Relaxed structures: Au2InSn3

In Au2InSn3, one Au atom in 12 (next to 1 Au, 1 In and 6 Sn) was replaced by Zn or Hg. All runs used one cell of 36 atoms, in which the atoms and the lattice relaxed.

Zn substituting for Au (next to 1 Au, 1 In and 6 Sn) in Au2InSn3 (P-6m2), 1 in 12, relaxed in r2SCAN:
{"group": "P31m", "cell": {"a": 7.592, "c": 17.948}, "sites": [["Au", "1a", 0, 0, 0.4171], ["Au", "1a", 0, 0, 0.5744], ["Au", "1a", 0, 0, 0.7317], ["Au", "2b", "1/3", "2/3", 0.2616], ["Au", "2b", "1/3", "2/3", 0.4216], ["Au", "2b", "1/3", "2/3", 0.5786], ["Au", "2b", "1/3", "2/3", 0.7381], ["In", "1a", 0, 0, 0.0915], ["In", "1a", 0, 0, 0.9097], ["In", "2b", "1/3", "2/3", 0.0967], ["In", "2b", "1/3", "2/3", 0.9052], ["Sn", "3c", 0, 0.3208, 0.1997], ["Sn", "3c", 0, 0.3268, 0.8022], ["Sn", "3c", 0, 0.3327, 0.4993], ["Sn", "3c", 0, 0.6592, 0.0003], ["Sn", "3c", 0, 0.6624, 0.3422], ["Sn", "3c", 0, 0.6654, 0.6567], ["Zn", "1a", 0, 0, 0.2714]]}

Zn substituting for Au (next to 1 Au, 1 In and 6 Sn) in Au2InSn3 (P-6m2), 1 in 12, relaxed in PBEsol:
{"group": "P31m", "cell": {"a": 7.552, "c": 17.766}, "sites": [["Au", "1a", 0, 0, 0.4174], ["Au", "1a", 0, 0, 0.5751], ["Au", "1a", 0, 0, 0.7327], ["Au", "2b", "1/3", "2/3", 0.2622], ["Au", "2b", "1/3", "2/3", 0.4217], ["Au", "2b", "1/3", "2/3", 0.5784], ["Au", "2b", "1/3", "2/3", 0.7374], ["In", "1a", 0, 0, 0.0919], ["In", "1a", 0, 0, 0.9084], ["In", "2b", "1/3", "2/3", 0.097], ["In", "2b", "1/3", "2/3", 0.9047], ["Sn", "3c", 0, 0.3215, 0.1989], ["Sn", "3c", 0, 0.3283, 0.8029], ["Sn", "3c", 0, 0.3324, 0.4992], ["Sn", "3c", 0, 0.6598, 0.0002], ["Sn", "3c", 0, 0.6629, 0.343], ["Sn", "3c", 0, 0.666, 0.6561], ["Zn", "1a", 0, 0, 0.2708]]}

Hg substituting for Au (next to 1 Au, 1 In and 6 Sn) in Au2InSn3 (P-6m2), 1 in 12, relaxed in r2SCAN:
{"group": "P31m", "cell": {"a": 7.614, "c": 18.087}, "sites": [["Au", "1a", 0, 0, 0.4201], ["Au", "1a", 0, 0, 0.578], ["Au", "1a", 0, 0, 0.7356], ["Au", "2b", "1/3", "2/3", 0.2683], ["Au", "2b", "1/3", "2/3", 0.4264], ["Au", "2b", "1/3", "2/3", 0.5808], ["Au", "2b", "1/3", "2/3", 0.7372], ["Hg", "1a", 0, 0, 0.2593], ["In", "1a", 0, 0, 0.0896], ["In", "1a", 0, 0, 0.9031], ["In", "2b", "1/3", "2/3", 0.0886], ["In", "2b", "1/3", "2/3", 0.9043], ["Sn", "3c", 0, 0.3315, 0.5021], ["Sn", "3c", 0, 0.3327, 0.8015], ["Sn", "3c", 0, 0.3529, 0.1955], ["Sn", "3c", 0, 0.6591, 0.3483], ["Sn", "3c", 0, 0.6671, 0.6582], ["Sn", "3c", 0, 0.6683, 0.9955]]}

Hg substituting for Au (next to 1 Au, 1 In and 6 Sn) in Au2InSn3 (P-6m2), 1 in 12, relaxed in PBEsol:
{"group": "P31m", "cell": {"a": 7.572, "c": 17.891}, "sites": [["Au", "1a", 0, 0, 0.4207], ["Au", "1a", 0, 0, 0.5782], ["Au", "1a", 0, 0, 0.7355], ["Au", "2b", "1/3", "2/3", 0.2676], ["Au", "2b", "1/3", "2/3", 0.4258], ["Au", "2b", "1/3", "2/3", 0.5804], ["Au", "2b", "1/3", "2/3", 0.7369], ["Hg", "1a", 0, 0, 0.2607], ["In", "1a", 0, 0, 0.091], ["In", "1a", 0, 0, 0.9031], ["In", "2b", "1/3", "2/3", 0.0898], ["In", "2b", "1/3", "2/3", 0.9039], ["Sn", "3c", 0, 0.3316, 0.502], ["Sn", "3c", 0, 0.3327, 0.8023], ["Sn", "3c", 0, 0.3503, 0.1947], ["Sn", "3c", 0, 0.6595, 0.3482], ["Sn", "3c", 0, 0.6669, 0.6575], ["Sn", "3c", 0, 0.6681, 0.9959]]}
